Relaxed structures: Sc4In3N7

In Sc4In3N7, one In atom in 6 (site 1 of 2) was replaced by Cd or Sn. All runs used one cell of 28 atoms, in which the atoms and the lattice relaxed.

Sc4In3N7 (C2/m), relaxed in r2SCAN+D3(BJ)-ATM:
{"group": "C2/m", "cell": {"a": 10.208, "b": 4.558, "c": 7.201, "beta": 98.45}, "sites": [["In", "2d", 0, 0.5, 0.5], ["In", "4i", 0.2158, 0, 0.6482], ["N", "2c", 0, 0, 0.5], ["N", "4i", 0.0668, 0.5, 0.2043], ["N", "4i", 0.1413, 0, 0.9383], ["N", "4i", 0.2169, 0.5, 0.6474], ["Sc", "4i", 0.0711, 0, 0.2131], ["Sc", "4i", 0.1423, 0.5, 0.9299]]}

Cd substituting for In (site 1 of 2) in Sc4In3N7 (C2/m), 1 in 6, relaxed in r2SCAN:
{"group": "P-1", "cell": {"a": 5.622, "b": 8.539, "c": 8.543, "alpha": 115.35, "beta": 96.21, "gamma": 109.01}, "sites": [["Cd", "1c", 0, 0.5, 0], ["In", "1b", 0, 0, 0.5], ["In", "2i", 0.4318, 0.9305, 0.2826], ["In", "2i", 0.4323, 0.4326, 0.7862], ["N", "2i", 0.0023, 0.758, 0.2582], ["N", "2i", 0.1319, 0.8835, 0.6814], ["N", "2i", 0.1327, 0.3826, 0.1855], ["N", "2i", 0.2839, 0.5396, 0.6028], ["N", "2i", 0.2843, 0.0388, 0.1027], ["N", "2i", 0.4379, 0.1841, 0.5359], ["N", "2i", 0.4512, 0.6886, 0.0358], ["Sc", "2i", 0.1382, 0.1432, 0.9286], ["Sc", "2i", 0.1394, 0.6412, 0.4257], ["Sc", "2i", 0.2849, 0.2859, 0.3572], ["Sc", "2i", 0.2855, 0.7852, 0.8569]]}

Cd substituting for In (site 1 of 2) in Sc4In3N7 (C2/m), 1 in 6, relaxed in PBE:
{"group": "P-1", "cell": {"a": 5.658, "b": 8.597, "c": 8.602, "alpha": 115.42, "beta": 96.16, "gamma": 109.03}, "sites": [["Cd", "1c", 0, 0.5, 0], ["In", "1b", 0, 0, 0.5], ["In", "2i", 0.432, 0.9308, 0.2824], ["In", "2i", 0.4325, 0.4328, 0.786], ["N", "2i", 0.0024, 0.7582, 0.2584], ["N", "2i", 0.1305, 0.882, 0.6822], ["N", "2i", 0.1312, 0.3813, 0.186], ["N", "2i", 0.2833, 0.5403, 0.602], ["N", "2i", 0.2836, 0.0394, 0.1018], ["N", "2i", 0.4394, 0.1853, 0.5356], ["N", "2i", 0.4524, 0.6896, 0.0355], ["Sc", "2i", 0.1381, 0.143, 0.9288], ["Sc", "2i", 0.1393, 0.6409, 0.4258], ["Sc", "2i", 0.2846, 0.286, 0.3569], ["Sc", "2i", 0.2851, 0.7852, 0.8566]]}

Cd substituting for In (site 1 of 2) in Sc4In3N7 (C2/m), 1 in 6, relaxed in r2SCAN+D3(BJ)-ATM:
{"group": "P-1", "cell": {"a": 5.609, "b": 8.515, "c": 8.519, "alpha": 115.31, "beta": 96.2, "gamma": 109.04}, "sites": [["Cd", "1c", 0, 0.5, 0], ["In", "1b", 0, 0, 0.5], ["In", "2i", 0.4319, 0.9306, 0.2825], ["In", "2i", 0.4324, 0.4327, 0.7862], ["N", "2i", 0.0023, 0.7578, 0.258], ["N", "2i", 0.1319, 0.8836, 0.6814], ["N", "2i", 0.1329, 0.3828, 0.1854], ["N", "2i", 0.2839, 0.5396, 0.6028], ["N", "2i", 0.2843, 0.0388, 0.1026], ["N", "2i", 0.4376, 0.1839, 0.5358], ["N", "2i", 0.4507, 0.6883, 0.0358], ["Sc", "2i", 0.1382, 0.1432, 0.9285], ["Sc", "2i", 0.1394, 0.6413, 0.4258], ["Sc", "2i", 0.2852, 0.2859, 0.3572], ["Sc", "2i", 0.2856, 0.7851, 0.8571]]}

Sn substituting for In (site 1 of 2) in Sc4In3N7 (C2/m), 1 in 6, relaxed in r2SCAN:
{"group": "P-1", "cell": {"a": 5.594, "b": 8.525, "c": 8.535, "alpha": 60.1, "beta": 83.86, "gamma": 70.95}, "sites": [["In", "1b", 0, 0, 0.5], ["In", "2i", 0.0002, 0.5682, 0.7826], ["In", "2i", 0.4999, 0.933, 0.7151], ["N", "2i", 0.2405, 0.0394, 0.8987], ["N", "2i", 0.2484, 0.1795, 0.4659], ["N", "2i", 0.2487, 0.8882, 0.3191], ["N", "2i", 0.2552, 0.61, 0.1765], ["N", "2i", 0.257, 0.7416, 0.7587], ["N", "2i", 0.2578, 0.4613, 0.601], ["N", "2i", 0.2589, 0.3254, 0.0336], ["Sc", "2i", 0.0001, 0.7123, 0.3562], ["Sc", "2i", 0.0022, 0.8625, 0.9284], ["Sc", "2i", 0.4977, 0.6399, 0.5695], ["Sc", "2i", 0.4992, 0.7885, 0.1446], ["Sn", "1e", 0.5, 0.5, 0]]}

Sn substituting for In (site 1 of 2) in Sc4In3N7 (C2/m), 1 in 6, relaxed in PBE:
{"group": "P-1", "cell": {"a": 5.632, "b": 8.587, "c": 8.597, "alpha": 60.06, "beta": 83.88, "gamma": 70.97}, "sites": [["In", "1b", 0, 0, 0.5], ["In", "2i", 0.0001, 0.4323, 0.2174], ["In", "2i", 0.4996, 0.0666, 0.2849], ["N", "2i", 0.2391, 0.0401, 0.8997], ["N", "2i", 0.2485, 0.1803, 0.4663], ["N", "2i", 0.2487, 0.8867, 0.3185], ["N", "2i", 0.2548, 0.6118, 0.1774], ["N", "2i", 0.2566, 0.7418, 0.7585], ["N", "2i", 0.2588, 0.3244, 0.0332], ["N", "2i", 0.2592, 0.4606, 0.5999], ["Sc", "2i", 0.0004, 0.712, 0.356], ["Sc", "2i", 0.0029, 0.8632, 0.9285], ["Sc", "2i", 0.4974, 0.6393, 0.5693], ["Sc", "2i", 0.4989, 0.7889, 0.1449], ["Sn", "1e", 0.5, 0.5, 0]]}

Sn substituting for In (site 1 of 2) in Sc4In3N7 (C2/m), 1 in 6, relaxed in r2SCAN+D3(BJ)-ATM:
{"group": "P-1", "cell": {"a": 5.581, "b": 8.503, "c": 8.513, "alpha": 60.11, "beta": 83.86, "gamma": 70.94}, "sites": [["In", "1b", 0, 0, 0.5], ["In", "2i", 0.0003, 0.5682, 0.7825], ["In", "2i", 0.4998, 0.9331, 0.7151], ["N", "2i", 0.2405, 0.0394, 0.8987], ["N", "2i", 0.2485, 0.1795, 0.4658], ["N", "2i", 0.2486, 0.8884, 0.3192], ["N", "2i", 0.2552, 0.61, 0.1765], ["N", "2i", 0.2568, 0.7417, 0.7585], ["N", "2i", 0.2578, 0.4613, 0.601], ["N", "2i", 0.2586, 0.3252, 0.0336], ["Sc", "2i", 0.0001, 0.7124, 0.3562], ["Sc", "2i", 0.002, 0.8623, 0.9284], ["Sc", "2i", 0.4977, 0.64, 0.5695], ["Sc", "2i", 0.4993, 0.7885, 0.1445], ["Sn", "1e", 0.5, 0.5, 0]]}
